Relaxed structures: MgYAu2Zn2

In MgYAu2Zn2, one Zn atom in 12 was replaced by Ga or Cd. All runs used one cell of 36 atoms, in which the atoms and the lattice relaxed.

MgYAu2Zn2 (P-3m1), relaxed in r2SCAN:
{"group": "P-3m1", "cell": {"a": 4.461, "c": 6.581}, "sites": [["Au", "2d", "1/3", "2/3", 0.7287], ["Mg", "1b", 0, 0, 0.5], ["Y", "1a", 0, 0, 0], ["Zn", "2d", "1/3", "2/3", 0.2893]]}

MgYAu2Zn2 (P-3m1), relaxed in HISS:
{"group": "P-3m1", "cell": {"a": 4.491, "c": 6.591}, "sites": [["Au", "2d", "1/3", "2/3", 0.2703], ["Mg", "1b", 0, 0, 0.5], ["Y", "1a", 0, 0, 0], ["Zn", "2d", "1/3", "2/3", 0.7113]]}

MgYAu2Zn2 (P-3m1), relaxed in HSE06:
{"group": "P-3m1", "cell": {"a": 4.499, "c": 6.585}, "sites": [["Au", "2d", "1/3", "2/3", 0.2692], ["Mg", "1b", 0, 0, 0.5], ["Y", "1a", 0, 0, 0], ["Zn", "2d", "1/3", "2/3", 0.7123]]}

Ga substituting for Zn in MgYAu2Zn2 (P-3m1), 1 in 12, relaxed in r2SCAN:
{"group": "P31m", "cell": {"a": 7.723, "c": 13.189}, "sites": [["Au", "1a", 0, 0, 0.139], ["Au", "1a", 0, 0, 0.6336], ["Au", "2b", "1/3", "2/3", 0.134], ["Au", "2b", "1/3", "2/3", 0.6364], ["Au", "3c", 0, 0.3333, 0.3637], ["Au", "3c", 0, 0.3338, 0.8639], ["Ga", "1a", 0, 0, 0.3667], ["Mg", "3c", 0, 0.6656, 0.2496], ["Mg", "3c", 0, 0.6661, 0.7498], ["Y", "3c", 0, 0.6617, 0.5003], ["Y", "3c", 0, 0.67, 0.9995], ["Zn", "1a", 0, 0, 0.8508], ["Zn", "2b", "1/3", "2/3", 0.3545], ["Zn", "2b", "1/3", "2/3", 0.8565], ["Zn", "3c", 0, 0.3322, 0.6457], ["Zn", "3c", 0, 0.3337, 0.1432]]}

Ga substituting for Zn in MgYAu2Zn2 (P-3m1), 1 in 12, relaxed in PBEsol:
{"group": "P31m", "cell": {"a": 7.702, "c": 12.946}, "sites": [["Au", "1a", 0, 0, 0.1402], ["Au", "1a", 0, 0, 0.6277], ["Au", "2b", "1/3", "2/3", 0.1317], ["Au", "2b", "1/3", "2/3", 0.6376], ["Au", "3c", 0, 0.332, 0.3639], ["Au", "3c", 0, 0.3339, 0.8645], ["Ga", "1a", 0, 0, 0.3763], ["Mg", "3c", 0, 0.6651, 0.7499], ["Mg", "3c", 0, 0.6663, 0.2496], ["Y", "3c", 0, 0.6566, 0.5003], ["Y", "3c", 0, 0.6733, 0.9995], ["Zn", "1a", 0, 0, 0.8476], ["Zn", "2b", "1/3", "2/3", 0.354], ["Zn", "2b", "1/3", "2/3", 0.8615], ["Zn", "3c", 0, 0.3309, 0.6439], ["Zn", "3c", 0, 0.3346, 0.1412]]}

Ga substituting for Zn in MgYAu2Zn2 (P-3m1), 1 in 12, relaxed in HISS:
{"group": "P31m", "cell": {"a": 7.774, "c": 13.192}, "sites": [["Au", "1a", 0, 0, 0.1387], ["Au", "1a", 0, 0, 0.631], ["Au", "2b", "1/3", "2/3", 0.1333], ["Au", "2b", "1/3", "2/3", 0.6364], ["Au", "3c", 0, 0.3316, 0.3645], ["Au", "3c", 0, 0.334, 0.8644], ["Ga", "1a", 0, 0, 0.3697], ["Mg", "3c", 0, 0.6657, 0.7497], ["Mg", "3c", 0, 0.6663, 0.2499], ["Y", "3c", 0, 0.66, 0.5001], ["Y", "3c", 0, 0.6716, 0.9995], ["Zn", "1a", 0, 0, 0.8492], ["Zn", "2b", "1/3", "2/3", 0.354], ["Zn", "2b", "1/3", "2/3", 0.8576], ["Zn", "3c", 0, 0.3316, 0.6452], ["Zn", "3c", 0, 0.3342, 0.143]]}

Ga substituting for Zn in MgYAu2Zn2 (P-3m1), 1 in 12, relaxed in HSE06:
{"group": "P31m", "cell": {"a": 7.79, "c": 13.176}, "sites": [["Au", "1a", 0, 0, 0.1386], ["Au", "1a", 0, 0, 0.629], ["Au", "2b", "1/3", "2/3", 0.1323], ["Au", "2b", "1/3", "2/3", 0.6362], ["Au", "3c", 0, 0.3317, 0.3648], ["Au", "3c", 0, 0.334, 0.8649], ["Ga", "1a", 0, 0, 0.3724], ["Mg", "3c", 0, 0.6652, 0.7497], ["Mg", "3c", 0, 0.6669, 0.2499], ["Y", "3c", 0, 0.6586, 0.5001], ["Y", "3c", 0, 0.6725, 0.9995], ["Zn", "1a", 0, 0, 0.8482], ["Zn", "2b", "1/3", "2/3", 0.3538], ["Zn", "2b", "1/3", "2/3", 0.8589], ["Zn", "3c", 0, 0.3312, 0.645], ["Zn", "3c", 0, 0.3345, 0.1426]]}

Cd substituting for Zn in MgYAu2Zn2 (P-3m1), 1 in 12, relaxed in r2SCAN:
{"group": "P31m", "cell": {"a": 7.766, "c": 13.148}, "sites": [["Au", "1a", 0, 0, 0.1101], ["Au", "1a", 0, 0, 0.6416], ["Au", "2b", "1/3", "2/3", 0.138], ["Au", "2b", "1/3", "2/3", 0.6339], ["Au", "3c", 0, 0.331, 0.8618], ["Au", "3c", 0, 0.3456, 0.3677], ["Cd", "1a", 0, 0, 0.3345], ["Mg", "3c", 0, 0.655, 0.2486], ["Mg", "3c", 0, 0.6723, 0.7508], ["Y", "3c", 0, 0.6497, 0.9993], ["Y", "3c", 0, 0.6744, 0.5016], ["Zn", "1a", 0, 0, 0.8825], ["Zn", "2b", "1/3", "2/3", 0.3622], ["Zn", "2b", "1/3", "2/3", 0.8496], ["Zn", "3c", 0, 0.3259, 0.1471], ["Zn", "3c", 0, 0.3362, 0.6443]]}

Cd substituting for Zn in MgYAu2Zn2 (P-3m1), 1 in 12, relaxed in PBEsol:
{"group": "P31m", "cell": {"a": 7.74, "c": 12.911}, "sites": [["Au", "1a", 0, 0, 0.104], ["Au", "1a", 0, 0, 0.646], ["Au", "2b", "1/3", "2/3", 0.1393], ["Au", "2b", "1/3", "2/3", 0.6297], ["Au", "3c", 0, 0.3303, 0.8618], ["Au", "3c", 0, 0.3444, 0.368], ["Cd", "1a", 0, 0, 0.3298], ["Mg", "3c", 0, 0.653, 0.2497], ["Mg", "3c", 0, 0.6707, 0.7504], ["Y", "3c", 0, 0.646, 0.9994], ["Y", "3c", 0, 0.6796, 0.5014], ["Zn", "1a", 0, 0, 0.8849], ["Zn", "2b", "1/3", "2/3", 0.3711], ["Zn", "2b", "1/3", "2/3", 0.8489], ["Zn", "3c", 0, 0.3244, 0.1461], ["Zn", "3c", 0, 0.3371, 0.6423]]}

Cd substituting for Zn in MgYAu2Zn2 (P-3m1), 1 in 12, relaxed in HISS:
{"group": "P31m", "cell": {"a": 7.818, "c": 13.135}, "sites": [["Au", "1a", 0, 0, 0.1034], ["Au", "1a", 0, 0, 0.6468], ["Au", "2b", "1/3", "2/3", 0.1401], ["Au", "2b", "1/3", "2/3", 0.6294], ["Au", "3c", 0, 0.33, 0.8621], ["Au", "3c", 0, 0.3445, 0.3675], ["Cd", "1a", 0, 0, 0.3273], ["Mg", "3c", 0, 0.6517, 0.2497], ["Mg", "3c", 0, 0.6718, 0.7506], ["Y", "3c", 0, 0.6449, 0.9995], ["Y", "3c", 0, 0.6803, 0.5014], ["Zn", "1a", 0, 0, 0.8838], ["Zn", "2b", "1/3", "2/3", 0.3688], ["Zn", "2b", "1/3", "2/3", 0.847], ["Zn", "3c", 0, 0.3233, 0.1474], ["Zn", "3c", 0, 0.3383, 0.6444]]}

Cd substituting for Zn in MgYAu2Zn2 (P-3m1), 1 in 12, relaxed in HSE06:
{"group": "P31m", "cell": {"a": 7.832, "c": 13.127}, "sites": [["Au", "1a", 0, 0, 0.1018], ["Au", "1a", 0, 0, 0.6463], ["Au", "2b", "1/3", "2/3", 0.1396], ["Au", "2b", "1/3", "2/3", 0.6285], ["Au", "3c", 0, 0.33, 0.8623], ["Au", "3c", 0, 0.3443, 0.3682], ["Cd", "1a", 0, 0, 0.3266], ["Mg", "3c", 0, 0.6506, 0.25], ["Mg", "3c", 0, 0.6722, 0.7506], ["Y", "3c", 0, 0.6442, 0.9996], ["Y", "3c", 0, 0.6812, 0.5013], ["Zn", "1a", 0, 0, 0.8843], ["Zn", "2b", "1/3", "2/3", 0.3704], ["Zn", "2b", "1/3", "2/3", 0.8471], ["Zn", "3c", 0, 0.3227, 0.1474], ["Zn", "3c", 0, 0.3385, 0.644]]}
